Relaxed structures from a DFT study of Er on Hf's site in HfO2 (P21/c)

They can include metastable forms and reference structures, such as a clean host or a free molecule. Learned potentials proposed many of the starting structures, and made any amorphous part.

A periodic cell (ErHf23O48, charge +1), relaxed in DD-RSH-CAM:
72
Lattice="5.9776 -5.1817 -5.2301 5.9776 5.1817 -5.2301 3.3847 0 10.4407" pbc="T T T"
O 8.433 0.808 -7.029
Hf 10.132 -0.253 -6.719
Hf 7.284 2.364 -6.34
O 8.938 -1.844 -5.878
O 10.842 1.249 -5.336
O 6.112 3.794 -5.23
O 6.258 -1.298 -5.126
O 11.303 -1.253 -5.099
O 8.014 1.75 -4.453
Hf 9.752 2.772 -4.166
Hf 9.837 -2.329 -4.041
Hf 6.878 0.219 -3.726
Hf 12.003 0.23 -3.737
O 7.994 -3.321 -3.397
O 8.654 -0.763 -3.446
O 5.288 1.299 -2.736
O 10.466 1.349 -2.74
O 5.254 -3.847 -2.632
O 5.767 -1.299 -2.532
O 10.896 -1.323 -2.502
O 5.68 3.78 -2.456
O 7.908 -3.939 -2.109
O 7.632 0.944 -1.866
O 12.808 0.95 -1.923
O 2.448 0.873 -1.755
Hf 14.437 -0.241 -1.572
Hf 4.177 -0.197 -1.538
Hf 9.318 -0.168 -1.546
Hf 6.357 -2.734 -1.121
Hf 6.423 2.364 -1.095
O 3.023 -1.725 -0.81
O 8.085 -1.619 -0.811
O 8.094 3.598 -0.803
O 4.855 1.261 -0.101
O 10.019 1.28 -0.147
O 5.344 -1.278 0.08
O 10.428 -1.262 0.084
O 7.253 -3.601 0.573
O 7.218 1.682 0.734
O 12.367 1.644 0.752
Hf 8.87 -2.385 0.985
Hf 8.894 2.809 1.046
Er 0.81 0.032 1.487
Hf 6.041 0.204 1.497
Hf 11.127 0.208 1.489
O 7.687 -0.952 1.818
O 2.735 -0.888 1.84
O 7.685 4.243 1.843
O 12.773 -0.958 1.874
O 9.551 -3.847 2.404
O 9.563 1.333 2.45
O 4.536 1.329 2.488
O 5.007 -1.329 2.743
O 9.996 -1.325 2.656
O 10.021 3.851 2.671
O 6.804 0.912 3.362
Hf 3.482 -0.267 3.664
Hf 8.448 -0.21 3.676
Hf 10.594 -2.733 3.965
Hf 5.633 -2.819 4.127
Hf 5.585 2.375 4.125
O 7.31 -1.693 4.467
O 7.194 3.544 4.467
O 9.244 -3.888 5.038
O 4.032 1.241 5.061
O 9.111 1.207 5.089
O 4.497 -1.277 5.312
O 6.313 1.669 5.998
Hf 8.063 -2.387 6.317
Hf 7.986 2.756 6.295
Hf 5.131 0.182 6.731
O 6.834 -0.906 7.049

A periodic cell (ErHf23O48, charge -1), relaxed in DD-RSH-CAM:
72
Lattice="5.9776 -5.1817 -5.2301 5.9776 5.1817 -5.2301 3.3847 0 10.4407" pbc="T T T"
O 8.464 0.862 -7.047
Hf 10.2 -0.2 -6.769
Hf 7.317 -2.798 -6.314
Hf 7.297 2.377 -6.319
O 9.03 -1.692 -6.052
O 10.867 1.242 -5.33
O 6.147 3.839 -5.203
O 6.213 -1.252 -5.113
O 11.339 -1.254 -5.112
O 8.08 -3.367 -4.479
O 8.044 1.721 -4.438
Hf 9.761 -2.361 -4.163
Hf 9.779 2.793 -4.143
Hf 6.875 0.212 -3.708
Hf 11.986 0.213 -3.705
O 8.601 -0.849 -3.417
O 5.237 -3.791 -2.668
O 5.306 1.303 -2.747
O 10.423 1.336 -2.728
O 5.798 -1.323 -2.5
O 10.889 -1.322 -2.496
O 5.703 3.774 -2.47
O 2.507 0.871 -1.823
O 7.617 0.881 -1.824
O 12.722 0.87 -1.826
O 7.658 -4.283 -1.721
Hf 4.218 -0.222 -1.535
Hf 9.325 -0.209 -1.533
Hf 14.44 -0.216 -1.547
Hf 6.446 -2.815 -1.087
Hf 6.43 2.37 -1.09
O 3.036 -1.717 -0.795
O 8.153 -1.7 -0.794
O 8.149 3.456 -0.798
O 4.882 1.253 -0.128
O 9.991 1.26 -0.125
O 5.346 -1.256 0.11
O 10.456 -1.253 0.109
O 7.168 -3.437 0.827
O 7.182 1.714 0.796
O 12.29 1.726 0.788
Hf 8.897 -2.377 1.077
Hf 8.892 2.803 1.071
Er 0.892 0.18 1.507
Hf 6.007 0.208 1.527
Hf 11.125 0.216 1.514
O 7.732 -0.864 1.805
O 12.834 -0.86 1.775
O 7.721 4.308 1.803
O 2.725 -0.919 1.863
O 9.568 -3.855 2.463
O 4.456 1.341 2.485
O 9.552 1.338 2.481
O 4.989 -1.338 2.739
O 10.023 -1.33 2.714
O 10.034 3.848 2.694
O 6.757 0.882 3.401
Hf 3.353 -0.22 3.7
Hf 8.462 -0.216 3.689
Hf 5.59 -2.801 4.136
Hf 5.567 2.377 4.126
O 7.287 -1.703 4.425
O 7.246 3.477 4.41
O 9.078 -3.877 5.024
O 9.123 1.236 5.092
O 4.024 1.263 5.108
O 4.48 -1.259 5.334
O 6.319 1.708 6.007
Hf 8.045 -2.388 6.304
Hf 8.02 2.794 6.29
Hf 5.146 0.208 6.74
O 6.86 -0.884 7.034

A periodic cell (ErHf23O48, net moment 1 μB), relaxed in DD-RSH-CAM:
72
Lattice="5.9776 -5.1817 -5.2301 5.9776 5.1817 -5.2301 3.3847 0 10.4407" pbc="T T T"
O 8.447 0.852 -7.052
Hf 10.171 -0.197 -6.764
Hf 7.29 2.371 -6.317
O 9.03 -1.704 -6.018
O 10.864 1.248 -5.331
O 6.131 3.812 -5.193
O 6.247 -1.294 -5.117
O 11.376 -1.231 -5.113
O 8.131 -3.412 -4.448
O 8.046 1.704 -4.435
Hf 9.91 -2.297 -4.143
Hf 9.771 2.796 -4.149
Hf 6.873 0.193 -3.714
Hf 12.016 0.255 -3.703
O 8.578 -0.95 -3.415
O 5.221 -3.801 -2.673
O 5.31 1.285 -2.743
O 10.424 1.335 -2.733
O 5.789 -1.329 -2.509
O 10.917 -1.302 -2.51
O 5.681 3.757 -2.462
O 7.653 -4.262 -1.758
O 7.63 0.871 -1.846
O 12.741 0.893 -1.827
O 2.483 0.873 -1.744
Hf 4.212 -0.226 -1.526
Hf 9.334 -0.211 -1.534
Hf 14.441 -0.224 -1.538
Hf 6.434 -2.808 -1.098
Hf 6.448 2.349 -1.105
O 3.034 -1.735 -0.803
O 8.145 -1.687 -0.797
O 8.15 3.459 -0.821
O 4.862 1.273 -0.118
O 9.988 1.264 -0.132
O 5.34 -1.247 0.101
O 10.457 -1.247 0.092
O 7.175 -3.423 0.808
O 7.173 1.718 0.786
O 12.293 1.729 0.782
Hf 8.893 -2.364 1.052
Hf 8.888 2.806 1.068
Er 0.821 0.097 1.546
Hf 6.004 0.201 1.527
Hf 11.121 0.227 1.499
O 2.727 -0.873 1.821
O 7.726 -0.86 1.805
O 12.827 -0.866 1.779
O 7.731 4.319 1.806
O 9.57 -3.835 2.459
O 9.547 1.344 2.478
O 4.469 1.368 2.486
O 4.976 -1.329 2.738
O 10.021 -1.319 2.692
O 10.031 3.854 2.702
O 6.755 0.883 3.404
Hf 3.348 -0.204 3.687
Hf 8.45 -0.207 3.684
Hf 10.66 -2.755 4.049
Hf 5.583 -2.791 4.132
Hf 5.566 2.376 4.136
O 7.292 -1.698 4.433
O 7.239 3.477 4.419
O 9.132 -3.882 5.039
O 9.119 1.21 5.103
O 4.016 1.262 5.103
O 4.474 -1.253 5.336
O 6.297 1.702 6.025
Hf 8.036 -2.386 6.307
Hf 7.999 2.769 6.297
Hf 5.128 0.192 6.748
O 6.851 -0.874 7.045
